Relaxed structures: HfCoPt2

Films of HfCoPt2 with (100) faces were cut to different thicknesses. Each has the bulk's composition, and bare surfaces. Indices refer to the conventional cell of the ordered crystal (I4/mmm). On the tetragonal axes of the simpler crystal in which Co and Hf aren't told apart, (100) is of the type {110}. The in-plane lattice was held at the bulk's, and all atoms relaxed.

The (100) surface of HfCoPt2 (I4/mmm), 3.9 Å film, spin-polarized, relaxed in PBEsol:
8
Lattice="7.9171 0 0 0 3.883 0 0 0 14.9421" pbc="T T F"
Pt 1.901 0 6.549
Pt 6.016 0 6.549
Hf 3.959 1.941 6.45
Co 0 1.941 6.844
Co 3.959 0 8.098
Pt 2.057 1.941 8.393
Pt 5.86 1.941 8.393
Hf 0 0 8.492

The (100) surface of HfCoPt2 (I4/mmm), 5.8 Å film, spin-polarized, relaxed in PBEsol:
12
Lattice="7.9171 0 0 0 3.883 0 0 0 16.8841" pbc="T T F"
Pt 1.958 0 6.549
Pt 5.959 0 6.549
Co 0 1.941 6.518
Hf 3.959 1.941 6.555
Hf 0 0 8.442
Co 3.959 0 8.442
Pt 2.02 1.941 8.442
Pt 5.897 1.941 8.442
Pt 1.958 0 10.335
Pt 5.959 0 10.335
Hf 3.959 1.941 10.33
Co 0 1.941 10.366

The (100) surface of HfCoPt2 (I4/mmm), 7.8 Å film, spin-polarized, relaxed in PBEsol:
16
Lattice="7.9171 0 0 0 3.883 0 0 0 18.8262" pbc="T T F"
Co 0 1.941 6.524
Hf 3.959 1.941 6.541
Pt 1.899 0 6.557
Pt 6.019 0 6.557
Co 3.959 0 8.24
Pt 2.001 1.941 8.44
Pt 5.916 1.941 8.44
Hf 0 0 8.493
Hf 3.959 1.941 10.333
Pt 1.957 0 10.386
Pt 5.96 0 10.386
Co 0 1.941 10.586
Hf 0 0 12.285
Co 3.959 0 12.302
Pt 2.06 1.941 12.269
Pt 5.857 1.941 12.269
